Cubic VAsSe from first principles

This crystal was modelled from NiAsSe (P213) by replacing Ni by V.

How was it computed?
We optimised the atoms and lattice with plane-wave PBE in VASP, keeping the symmetry. We then ran LAK (VASP) on the result. For comparison we relaxed it with the machine-learned potential MACE-MPA-0.

Computing times, on virtual CPUs of a shared server
Method | k-points | One run
PBE (VASP) | 5×5×5 | 3.1 min on 2 CPUs
LAK (VASP) | 5×5×5 | 7.8 min on 4 CPUs
HSE06 (VASP) | 3×3×3 | 4.6 min on 12 CPUs
MACE-MPA-0 | n/a | under 1 s on 1 CPU
One run is the wall time to compute the 12-atom cell from scratch, at fixed geometry with those k-points, plus any analysis of its bands, orbitals and charges, which differs between methods.

The density of states is a broadened average over interpolated bands, and can be 20% or more from the value at the Fermi level itself. The spins were started parallel, and another order may lie lower.

Where are the atoms?
The crystal is cubic, P213 (No. 198), with a = 6.201 Å. Its sites are V 4a (0.001, 0.999, 0.499); As 4a (0.118, 0.118, 0.118); Se 4a (0.114, 0.386, 0.614).

What is known of its stability?
At 0 K, MACE-MPA-0 finds no imaginary vibration at the zone centre.

What does the calculation predict?
Property | Method and value
Band gap (eV) | PBE gives 0.00, LAK gives 0.40
Formation energy (eV/atom) | PBE gives −0.246, MACE-MPA-0 gives −0.245
Spin moment per atom (μB) | PBE gives 0.67, LAK gives 0.67
Volume per atom (Å³) | PBE gives 19.87, MACE-MPA-0 gives 19.70
Bulk modulus (GPa) | MACE-MPA-0 gives 71
Density of states within 0.4 eV of E_F (states/eV per atom) | PBE gives 0.97

It has no band gap in PBE, and the states at the Fermi level are mainly V d.